Computed properties of Cd2Sn2S3Se (Pm)

Cd2Sn2S3Se was derived from Pb2Sn2S3Se (Pm; itself made from PbS by substitution) by replacing Pb by Cd.

Method
Structure relaxed by PBEsol in the program GPAW. Also run on that structure: rSCAN (VASP). Relaxed separately: the machine-learned potential MACE-MPA-0.

Computing times, on virtual CPUs of a shared server
Method | k-points | One run
PBEsol (GPAW) | 5×9×5 | 3.1 min on 4 CPUs
rSCAN (VASP) | 5×9×5 | not given
MACE-MPA-0 | n/a | 1.1 s on 1 CPU
One run is the wall time to compute the 8-atom cell from scratch, at fixed geometry with those k-points, plus any analysis of its bands, orbitals and charges, which differs between methods.

A machine-learned potential finds that this structure, once disturbed, distorts and gains at least 15 meV per atom. The formation energy's elemental references include the S8 molecule.

Structure
data_Cd2Sn2S3Se
_symmetry_space_group_name_H-M 'Pm'
_symmetry_Int_Tables_number 6
_cell_length_a 6.826
_cell_length_b 4.007
_cell_length_c 6.939
_cell_angle_alpha 90
_cell_angle_beta 109.8
_cell_angle_gamma 90
loop_
_atom_site_label
_atom_site_fract_x
_atom_site_fract_y
_atom_site_fract_z
S1 0.2653 0 0.7565
S2 0.2719 0.5 0.2563
S3 0.7345 0 0.2443
Se1 0.7303 0.5 0.7447
Sn1 0.0068 0 0.004
Sn2 0.003 0.5 0.4987
Cd1 0.497 0.5 0.0059
Cd2 0.4912 0 0.4896

Stability
At 0 K, MACE-MPA-0 finds no imaginary vibration in a supercell of 16 atoms.

Properties
Property | Method and value
Band gap (eV) | PBEsol gives 0.00, rSCAN gives 0.24
Formation energy (eV/atom) | PBEsol gives −0.477, MACE-MPA-0 gives −0.451
Volume per atom (Å³) | PBEsol gives 22.32, MACE-MPA-0 gives 23.69
Bulk modulus (GPa) | MACE-MPA-0 gives 60

It has no band gap in PBEsol.